Monoclinic Li3MgRh4Zn4 from first principles

Li3MgRh4Zn4 was modelled from MgRhZn (Amm2) by replacing 75% of the Mg by Li in an ordered pattern.

The geometry is from r2SCAN (our DFT code, 500 eV cutoff) under symmetry constraints. Single-point runs followed with the hybrid HSE06 (our DFT code) and the hybrid HSE12+SOC (our DFT code). Values from PBEsol (our DFT code) follow a separate relaxation.

Computing times, on virtual CPUs of a shared AMD EPYC server
Method | k-points | One run
r2SCAN (our DFT code) | 7×7×5 | 2.2 min on 1 CPU
r2SCAN (GPAW) | 7×7×5 | not given
PBEsol (our DFT code) | 7×7×5 | 1.7 min on 1 CPU
r2SCAN+SOC (our DFT code) | 7×7×5 | 3.2 min on 2 CPUs
HSE06 (our DFT code) | 7×7×5 | 83 s on 8 CPUs
HSE12+SOC (our DFT code) | 7×7×5 | 7.7 min on 16 CPUs
One run is the wall time to compute the 12-atom cell from scratch, at fixed geometry with those k-points, plus any analysis of its bands, orbitals and charges, which differs between methods.

HSE06 tends to make a metal's bands too wide and its moments too large, so a GGA is often nearer to measurement. HSE12+SOC tends to make a metal's bands too wide and its moments too large, so a GGA is often nearer to measurement. HSE12 is a refit of the screened hybrid HSE06, with more exact exchange. The density of states is a broadened average over interpolated bands, and can be 20% or more from the value at the Fermi level itself.

The crystal is monoclinic (Cm). Its primitive cell in extended XYZ format, in Å:
12
Lattice="4.177 2.966 0.0043 -4.177 2.966 0.0043 0 -1.4737 6.4984" pbc="T T T"
Li 4.141 2.966 0.006
Li 0.036 2.966 0.006
Li -2.089 1.485 3.839
Mg 2.089 1.499 3.891
Zn 0.01 0.003 4.372
Zn -0.01 2.969 4.376
Zn -2.089 2.923 1.643
Zn 2.089 3.01 1.588
Rh -0.034 4.448 2.208
Rh 0.034 1.482 2.204
Rh -2.089 2.927 6.027
Rh 2.089 3.034 6

At 0 K, the machine-learned potential PET-MAD-S 1.6 finds no imaginary vibration in a supercell of 48 atoms. Its r2SCAN energy of mixing from MgRhZn and LiRhZn in the Amm2 structure is +15 meV/atom.

Formation energy (eV/atom): r2SCAN gives −0.307, PBEsol gives −0.259
Volume per atom (Å³): r2SCAN gives 13.42, PBEsol gives 13.25
Density of states within 0.4 eV of E_F (states/eV per atom): r2SCAN gives 0.41, HSE06 gives 0.27, PBEsol gives 0.50, HSE12+SOC gives 0.25

It has no band gap in r2SCAN. It has none in HSE06 or HSE12+SOC either.